Relaxed structures: Cs2PbSnBr6

The Sn and Pb atoms of Cs2PbSnBr6 were arranged in different patterns on the sites that they share. All patterns used one cell of 20 atoms with 4 of these sites, and the atoms and the lattice relaxed.

Cs2PbSnBr6 (I4/mmm), relaxed in r2SCAN (VASP):
{"group": "I4/mmm", "cell": {"a": 8.318, "c": 11.792}, "sites": [["Br", "4e", 0, 0, 0.2525], ["Br", "8h", 0.2475, 0.2475, 0.5], ["Cs", "4d", 0, 0.5, 0.25], ["Pb", "2a", 0, 0, 0], ["Sn", "2b", 0, 0, 0.5]]}

Cs2PbSnBr6 (I4/mmm), relaxed in PBEsol (GPAW):
{"group": "I4/mmm", "cell": {"a": 8.225, "c": 11.665}, "sites": [["Br", "4e", 0, 0, 0.2525], ["Br", "8h", 0.2475, 0.2475, 0.5], ["Cs", "4d", 0, 0.5, 0.25], ["Pb", "2a", 0, 0, 0], ["Sn", "2b", 0, 0, 0.5]]}

Cs2PbSnBr6 (P4/mmm), P4/mmm order with 67% unlike pairs, relaxed in r2SCAN (VASP):
{"group": "P4/mmm", "cell": {"a": 8.318, "c": 5.899}, "sites": [["Br", "1b", 0, 0, 0.5], ["Br", "1d", 0.5, 0.5, 0.5], ["Br", "4j", 0.2473, 0.2473, 0], ["Cs", "2e", 0, 0.5, 0.5], ["Pb", "1c", 0.5, 0.5, 0], ["Sn", "1a", 0, 0, 0]]}

Cs2PbSnBr6 (P4/mmm), P4/mmm order with 67% unlike pairs, relaxed in PBEsol (GPAW):
{"group": "P4/mmm", "cell": {"a": 8.224, "c": 5.835}, "sites": [["Br", "1b", 0, 0, 0.5], ["Br", "1d", 0.5, 0.5, 0.5], ["Br", "4j", 0.2473, 0.2473, 0], ["Cs", "2e", 0, 0.5, 0.5], ["Pb", "1c", 0.5, 0.5, 0], ["Sn", "1a", 0, 0, 0]]}

Cs2PbSnBr6 (P4/mmm), P4/mmm order with 33% unlike pairs, relaxed in r2SCAN (VASP):
{"group": "P4/mmm", "cell": {"a": 5.885, "c": 11.788}, "sites": [["Br", "2e", 0, 0.5, 0.5], ["Br", "2f", 0, 0.5, 0], ["Br", "2g", 0, 0, 0.2468], ["Cs", "2h", 0.5, 0.5, 0.2466], ["Pb", "1b", 0, 0, 0.5], ["Sn", "1a", 0, 0, 0]]}

Cs2PbSnBr6 (P4/mmm), P4/mmm order with 33% unlike pairs, relaxed in PBEsol (GPAW):
{"group": "P4/mmm", "cell": {"a": 5.818, "c": 11.662}, "sites": [["Br", "2e", 0, 0.5, 0.5], ["Br", "2f", 0, 0.5, 0], ["Br", "2g", 0, 0, 0.2468], ["Cs", "2h", 0.5, 0.5, 0.2464], ["Pb", "1b", 0, 0, 0.5], ["Sn", "1a", 0, 0, 0]]}
